Relaxed structures: Y2ScInN4

The amount of Ba in Y2ScInN4 was varied, by putting it in place of one Y atom (site 2 of 2) in cells of 32 and 16 atoms. In each cell the atoms and the lattice relaxed.

Y2ScInN4 (Cm), relaxed in r2SCAN:
{"group": "Cm", "cell": {"a": 11.094, "b": 3.362, "c": 5.815, "beta": 99.31}, "sites": [["In", "2a", 0.246, 0, 0.7432], ["N", "2a", 0.1187, 0, 0.3796], ["N", "2a", 0.1252, 0.5, 0.8639], ["N", "2a", 0.3806, 0, 0.1449], ["N", "2a", 0.3806, 0.5, 0.6209], ["Sc", "2a", 0.4996, 0, 0.4973], ["Y", "2a", 0.2508, 0.5, 0.2564], ["Y", "2a", 0.4984, 0.5, 0.9937]]}

Ba substituting for Y (site 2 of 2) in Y2ScInN4 (Cm), 12.5% Ba, spin-polarized, relaxed in r2SCAN:
32
Lattice="-3.8765 -6.4467 -0.056 -5.0022 0.2509 -5.9061 6.7045 0.2444 -5.8116" pbc="T T T"
N 0.845 -1.515 -10.78
Y -0.189 -3.582 -10.231
N -2.178 -2.451 -9.556
N -1.38 -5.574 -9.42
Sc -3.118 -4.474 -8.889
Sc 1.717 -1.26 -8.798
N 0.858 -3.271 -8.069
N -0.183 -0.061 -8.031
In -6.078 -5.351 -7.593
In -1.185 -2.145 -7.49
In -0.188 -5.342 -7.438
N -3.14 -0.96 -6.91
N -2.045 -4.11 -6.643
N 2.833 -0.917 -6.622
Y -4.041 -2.971 -6.003
Y 1.861 -2.993 -5.909
Y 0.871 0.245 -5.89
N 0.947 -5.012 -4.963
N -4.785 -4.854 -4.984
N 0.144 -1.853 -4.987
Ba -2.071 -0.618 -4.502
Y -1.023 -3.839 -4.421
Y 3.823 -0.623 -4.363
N -2.063 -5.909 -3.721
N -3.128 -2.801 -3.572
Sc -3.947 -4.721 -2.991
Sc 0.939 -1.51 -2.987
N -0.026 -3.525 -2.222
N -0.958 -0.252 -2.096
In -2.013 -2.359 -1.579
N -2.836 -4.419 -0.777
Y -0.025 0.001 -0.029

Ba substituting for Y (site 2 of 2) in Y2ScInN4 (Cm), 12.5% Ba, spin-polarized, relaxed in PBEsol:
32
Lattice="-3.8533 -6.425 -0.0498 -4.9632 0.2498 -5.8495 6.6564 0.2535 -5.759" pbc="T T T"
N 0.838 -1.498 -10.679
Y -0.187 -3.563 -10.134
N -2.168 -2.434 -9.474
N -1.369 -5.544 -9.339
Sc -3.107 -4.446 -8.796
Sc 1.703 -1.251 -8.711
N 0.861 -3.246 -7.995
N -0.159 -0.049 -7.969
In -6.026 -5.33 -7.496
In -0.183 -5.313 -7.35
In -1.17 -2.131 -7.408
N -3.115 -0.949 -6.836
N -2.044 -4.1 -6.58
N 2.801 -0.91 -6.556
Y -2.992 -6.169 -5.886
Y -4.013 -2.962 -5.933
Y 1.852 -2.975 -5.853
N 0.935 -4.989 -4.918
N -4.757 -4.833 -4.934
N 0.133 -1.844 -4.937
Ba -2.061 -0.619 -4.454
Y -1.028 -3.826 -4.372
Y 3.79 -0.615 -4.319
N -2.052 -5.884 -3.69
N -3.107 -2.794 -3.545
Sc -3.923 -4.702 -2.97
Sc 0.924 -1.501 -2.959
N -0.007 -3.506 -2.209
N -0.929 -0.257 -2.089
In -1.999 -2.355 -1.558
N -2.831 -4.405 -0.758
Y -0.02 0.002 -0.023

Ba substituting for Y (site 2 of 2) in Y2ScInN4 (Cm), 25% Ba, spin-polarized, relaxed in r2SCAN:
16
Lattice="-4.9127 -3.3601 -0.1401 -0.1727 3.5164 -6.0057 1.6738 -2.9859 -5.9823" pbc="T T T"
Y -1.343 -0.396 -10.521
N -2.47 -2.461 -9.707
N -0.369 -0.113 -8.172
In -1.345 -2.233 -7.753
N -3.295 -1.101 -7.124
N -2.133 -4.244 -6.776
Y 0.745 0.271 -6.074
N -0.024 -1.862 -5.018
N -0.878 1.642 -4.981
Ba -2.146 -0.646 -4.743
N -3.226 -2.895 -3.762
Sc -0.132 1.739 -3.081
Sc 0.795 -1.42 -2.968
N -0.995 -0.275 -2.185
In -2.15 -2.456 -1.815
Y -0.003 0.004 -0.077

Ba substituting for Y (site 2 of 2) in Y2ScInN4 (Cm), 25% Ba, spin-polarized, relaxed in PBEsol:
16
Lattice="-4.8784 -3.3184 -0.133 -0.1754 3.4881 -5.9299 1.6893 -2.9787 -5.9163" pbc="T T T"
Y -1.317 -0.395 -10.392
N -2.454 -2.442 -9.59
N -0.336 -0.11 -8.087
In -1.312 -2.216 -7.646
N -3.262 -1.081 -7.028
N -2.116 -4.216 -6.708
Y 0.754 0.254 -5.983
N -0.004 -1.864 -4.964
N -0.874 1.624 -4.917
Ba -2.128 -0.628 -4.683
N -3.194 -2.867 -3.737
Sc -0.128 1.733 -3.022
Sc 0.797 -1.442 -2.949
N -0.98 -0.275 -2.163
In -2.122 -2.428 -1.79
Y 0.005 0.008 -0.062
